Relaxed structures: CdTeMoO6

Biaxial strain was applied to CdTeMoO6 in the (001) plane. Positive strain is tensile. The atoms and the rest of the lattice relaxed, so that the only stress is the imposed one.

CdTeMoO6 (P-421m), -1.5% biaxial strain in the (001) plane, relaxed in rev-vdW-DF2 (VASP):
{"group": "P-42_1m", "cell": {"a": 5.221, "c": 9.158}, "sites": [["Cd", "2b", 0, 0, 0.5], ["Mo", "2c", 0, 0.5, 0.1819], ["O", "4e", 0.1856, 0.3144, 0.0664], ["O", "4e", 0.1977, 0.6977, 0.6292], ["O", "4e", 0.2176, 0.7176, 0.2842], ["Te", "2c", 0, 0.5, 0.7658]]}

CdTeMoO6 (P-421m), -3% biaxial strain in the (001) plane, relaxed in rev-vdW-DF2 (VASP):
{"group": "P-42_1m", "cell": {"a": 5.142, "c": 9.266}, "sites": [["Cd", "2b", 0, 0, 0.5], ["Mo", "2c", 0, 0.5, 0.1805], ["O", "4e", 0.1889, 0.3111, 0.0665], ["O", "4e", 0.2001, 0.7001, 0.6311], ["O", "4e", 0.2177, 0.7177, 0.2838], ["Te", "2c", 0, 0.5, 0.7672]]}

CdTeMoO6 (P-421m), -4.5% biaxial strain in the (001) plane, relaxed in rev-vdW-DF2 (VASP):
{"group": "P-42_1m", "cell": {"a": 5.062, "c": 9.387}, "sites": [["Cd", "2b", 0, 0, 0.5], ["Mo", "2c", 0, 0.5, 0.1788], ["O", "4e", 0.1924, 0.3076, 0.0666], ["O", "4e", 0.2021, 0.7021, 0.6327], ["O", "4e", 0.2174, 0.7174, 0.2833], ["Te", "2c", 0, 0.5, 0.7682]]}

CdTeMoO6 (P-421m), -4.5% biaxial strain in the (001) plane, other dimensions held, relaxed in rev-vdW-DF2 (VASP):
{"group": "P-42_1m", "cell": {"a": 5.062, "c": 9.058}, "sites": [["Cd", "2b", 0, 0, 0.5], ["Mo", "2c", 0, 0.5, 0.1782], ["O", "4e", 0.191, 0.309, 0.0601], ["O", "4e", 0.2046, 0.7046, 0.6367], ["O", "4e", 0.2187, 0.7187, 0.2843], ["Te", "2c", 0, 0.5, 0.775]]}
